Relaxed structures: TiPtSi

Films of TiPtSi with (001) faces were cut to different thicknesses. Each has the bulk's composition, and bare surfaces. Indices refer to the conventional cell of the ordered crystal (Pnma). The in-plane lattice was held at the bulk's, and all atoms relaxed.

The (001) surface of TiPtSi (Pnma), 7.3 Å film, relaxed in PBEsol:
12
Lattice="6.3019 0 0 0 3.7796 0 0 0 19.2277" pbc="T T F"
Si 4.55 0.945 6.721
Ti 0.188 2.835 6.713
Pt 2.138 0.945 7.331
Pt 4.142 2.835 8.232
Si 1.732 2.835 8.752
Ti 6.154 0.945 9.016
Ti 3.004 0.945 10.212
Si 4.883 2.835 10.476
Pt 0.992 2.835 10.996
Pt 5.289 0.945 11.897
Si 1.399 0.945 12.507
Ti 3.339 2.835 12.515

The (001) surface of TiPtSi (Pnma), 11.0 Å film, relaxed in PBEsol:
18
Lattice="6.3019 0 0 0 3.7796 0 0 0 22.8905" pbc="T T F"
Si 4.516 0.945 6.714
Ti 0.152 2.835 6.688
Pt 2.101 0.945 7.341
Pt 4.128 2.835 8.229
Si 1.694 2.835 8.724
Ti 6.08 0.945 9.057
Ti 3.012 0.945 10.208
Si 4.77 2.835 10.516
Pt 0.917 2.835 10.959
Pt 5.385 0.945 11.931
Si 1.531 0.945 12.374
Ti 3.29 2.835 12.683
Ti 0.222 2.835 13.833
Si 4.608 0.945 14.167
Pt 2.174 0.945 14.662
Pt 4.201 2.835 15.549
Ti 6.15 0.945 16.203
Si 1.786 2.835 16.176

The (001) surface of TiPtSi (Pnma), 14.7 Å film, relaxed in PBEsol:
24
Lattice="6.3019 0 0 0 3.7796 0 0 0 26.5533" pbc="T T F"
Si 4.537 0.945 6.716
Ti 0.173 2.835 6.683
Pt 2.119 0.945 7.336
Pt 4.138 2.835 8.236
Si 1.705 2.835 8.721
Ti 6.101 0.945 9.062
Ti 3.025 0.945 10.19
Si 4.787 2.835 10.516
Pt 0.945 2.835 10.963
Pt 5.39 0.945 11.918
Si 1.549 0.945 12.354
Ti 3.344 2.835 12.716
Ti 0.193 2.835 13.838
Si 4.7 0.945 14.199
Pt 2.239 0.945 14.635
Pt 4.096 2.835 15.59
Si 1.636 2.835 16.037
Ti 6.176 0.945 16.364
Ti 2.95 0.945 17.491
Si 4.856 2.835 17.832
Pt 0.987 2.835 18.317
Pt 5.269 0.945 19.218
Si 1.386 0.945 19.838
Ti 3.324 2.835 19.871

The (001) surface of TiPtSi (Pnma), 18.3 Å film, relaxed in PBEsol:
30
Lattice="6.3019 0 0 0 3.7796 0 0 0 30.2161" pbc="T T F"
Si 4.525 0.945 6.717
Ti 0.149 2.835 6.688
Pt 2.107 0.945 7.345
Pt 4.116 2.835 8.237
Si 1.686 2.835 8.723
Ti 6.084 0.945 9.06
Ti 3.007 0.945 10.193
Si 4.77 2.835 10.516
Pt 0.925 2.835 10.964
Pt 5.371 0.945 11.918
Si 1.532 0.945 12.356
Ti 3.324 2.835 12.715
Ti 0.175 2.835 13.828
Si 4.682 0.945 14.199
Pt 2.216 0.945 14.637
Pt 4.086 2.835 15.579
Si 1.62 2.835 16.017
Ti 6.126 0.945 16.388
Ti 2.978 0.945 17.501
Si 4.77 2.835 17.86
Pt 0.931 2.835 18.299
Pt 5.377 0.945 19.253
Si 1.532 0.945 19.701
Ti 3.295 2.835 20.023
Ti 0.218 2.835 21.156
Si 4.616 0.945 21.494
Pt 2.186 0.945 21.979
Pt 4.195 2.835 22.871
Ti 6.152 0.945 23.528
Si 1.777 2.835 23.499
